Relaxed structures: YSc3Ga2N6

In YSc3Ga2N6, every Sc atom was replaced by Al or In. Each began in the structure of YSc3Ga2N6, and the atoms and the lattice relaxed within its symmetry.

YAl3Ga2N6 (P3m1), relaxed in PBEsol:
{"group": "P3m1", "cell": {"a": 3.012, "c": 14.731}, "sites": [["Al", "1a", 0, 0, 0.5032], ["Al", "1a", 0, 0, 0.9903], ["Al", "1c", "2/3", "1/3", 0.3456], ["Ga", "1b", "1/3", "2/3", 0.664], ["Ga", "1c", "2/3", "1/3", 0.8291], ["N", "1a", 0, 0, 0.27], ["N", "1a", 0, 0, 0.7465], ["N", "1b", "1/3", "2/3", 0.4246], ["N", "1b", "1/3", "2/3", 0.9127], ["N", "1c", "2/3", "1/3", 0.0659], ["N", "1c", "2/3", "1/3", 0.5802], ["Y", "1b", "1/3", "2/3", 0.168]]}

YIn3Ga2N6 (P3m1), held on the lattice of YSc3Ga2N6, relaxed in PBEsol:
{"group": "P3m1", "cell": {"a": 3.164, "c": 15.338}, "sites": [["Ga", "1b", "1/3", "2/3", 0.6742], ["Ga", "1c", "2/3", "1/3", 0.8247], ["In", "1a", 0, 0, 0.5125], ["In", "1a", 0, 0, 0.9867], ["In", "1c", "2/3", "1/3", 0.339], ["N", "1a", 0, 0, 0.2526], ["N", "1a", 0, 0, 0.7495], ["N", "1b", "1/3", "2/3", 0.4258], ["N", "1b", "1/3", "2/3", 0.8982], ["N", "1c", "2/3", "1/3", 0.0732], ["N", "1c", "2/3", "1/3", 0.6009], ["Y", "1b", "1/3", "2/3", 0.1629]]}
